Relaxed structures: GeSi9

In GeSi9, one Si atom in 27 (site 1 of 5) was replaced by B, P or Ga. All runs used one cell of 30 atoms, in which the atoms and the lattice relaxed.

GeSi9 (Cm), relaxed in PBEsol (VASP):
{"group": "Cm", "cell": {"a": 6.679, "b": 19.291, "c": 3.857, "beta": 125.24}, "sites": [["Ge", "2a", 0.4996, 0.5, 0.4994], ["Si", "2a", 0.2423, 0.5, 0.7423], ["Si", "4b", 0.0003, 0.2007, 0.5003], ["Si", "4b", 0.2518, 0.3, 0.7519], ["Si", "4b", 0.2521, 0.1018, 0.7522], ["Si", "4b", 0.4998, 0.1007, 0.4998]]}

B substituting for Si (site 1 of 5) in GeSi9 (Cm), 1 in 27, relaxed in PBEsol (VASP):
30
Lattice="-3.8242 0.0003 -5.4048 -7.608 -0.0003 5.3762 1.9121 9.5581 2.7019" pbc="T T T"
Si -3.816 1.936 -2.718
Si -3.815 5.709 -2.719
Si -7.62 0.018 -1.429
Si -3.814 0.014 -1.392
Si -3.754 3.823 -1.334
Si -3.814 7.595 -1.337
Si -1.689 3.836 -0.171
Ge -9.528 -0.001 0.01
Ge -5.74 0.023 0.02
Si -5.719 3.839 -0.012
Si -5.74 7.609 0.016
Si -1.9 7.629 0.009
Si -9.489 2.012 1.325
Si -1.873 2 1.299
Si -9.488 5.671 1.326
Si -1.873 5.679 1.3
Si -5.76 1.976 1.394
Si -5.761 5.707 1.396
Si -3.794 1.958 2.662
Si -3.794 5.688 2.662
Ge 0.013 9.557 2.716
Si -7.643 2.164 2.822
Si -7.643 5.485 2.82
Si -7.599 0.079 3.956
B -7.601 3.824 4.029
Si -7.599 7.537 4.015
Si -3.797 7.593 4.031
Si -3.851 3.823 4.075
Si -5.932 3.838 5.237
Si -5.702 7.634 5.411

P substituting for Si (site 1 of 5) in GeSi9 (Cm), 1 in 27, relaxed in PBEsol (VASP):
30
Lattice="-3.8414 -0.0037 -5.4262 -7.7375 -0.0076 5.465 1.9301 9.5792 2.713" pbc="T T T"
Si -3.852 1.923 -2.708
Si -3.847 5.733 -2.706
Si -7.71 -0.003 -1.386
Si -3.865 0.001 -1.378
Si -3.855 3.828 -1.352
Si -3.86 7.616 -1.314
Ge -5.795 0.001 0.03
Si -5.779 3.839 0.011
Si -1.925 3.844 -0.005
Si -5.79 7.631 0.029
Si -1.928 7.652 0.008
Si -9.68 1.948 1.412
Si -1.922 1.944 1.375
Si -5.789 1.965 1.407
Si -9.673 5.73 1.405
Si -5.783 5.719 1.4
Si -1.917 5.749 1.368
Si -3.851 1.933 2.713
Si -7.725 1.952 2.734
Si -7.72 5.7 2.74
Si -3.845 5.723 2.716
Ge -7.694 9.556 2.746
Ge -0.002 9.567 2.723
Si -7.739 0.015 4.081
P -7.743 3.826 4.119
Si -3.867 3.827 4.084
Si -7.732 7.597 4.149
Si -3.863 7.617 4.106
Si -5.803 3.84 5.428
Si -5.779 7.655 5.459

Ga substituting for Si (site 1 of 5) in GeSi9 (Cm), 1 in 27, relaxed in PBEsol (VASP):
30
Lattice="-3.8717 -0.0003 -5.4719 -7.6978 0.0003 5.4396 1.9359 9.6718 2.7365" pbc="T T T"
Si -3.861 1.953 -2.743
Si -3.862 5.784 -2.741
Si -3.856 3.868 -1.358
Si -3.849 7.705 -1.376
Ge -9.662 0.015 -0.029
Ge -1.927 0.008 -0.009
Si -5.793 3.883 -0.008
Si -1.951 3.884 0.02
Si -5.782 7.727 -0.026
Si -1.927 7.716 -0.01
Si -9.612 1.968 1.347
Si -9.614 5.806 1.347
Si -5.783 9.667 1.311
Si -1.912 9.669 1.306
Si -5.783 1.957 1.353
Si -1.929 1.974 1.376
Si -5.783 5.815 1.352
Si -1.929 5.8 1.376
Si -7.71 1.921 2.711
Si -3.865 1.945 2.731
Si -7.709 5.816 2.711
Si -3.864 5.792 2.733
Ge -3.846 9.667 2.711
Ga -7.687 3.868 4.079
Si -3.846 3.868 4.104
Si -7.695 7.72 4.066
Si -3.847 7.708 4.1
Si -5.789 7.708 5.441
Si -5.759 3.885 5.478
Si -5.758 9.654 6.748
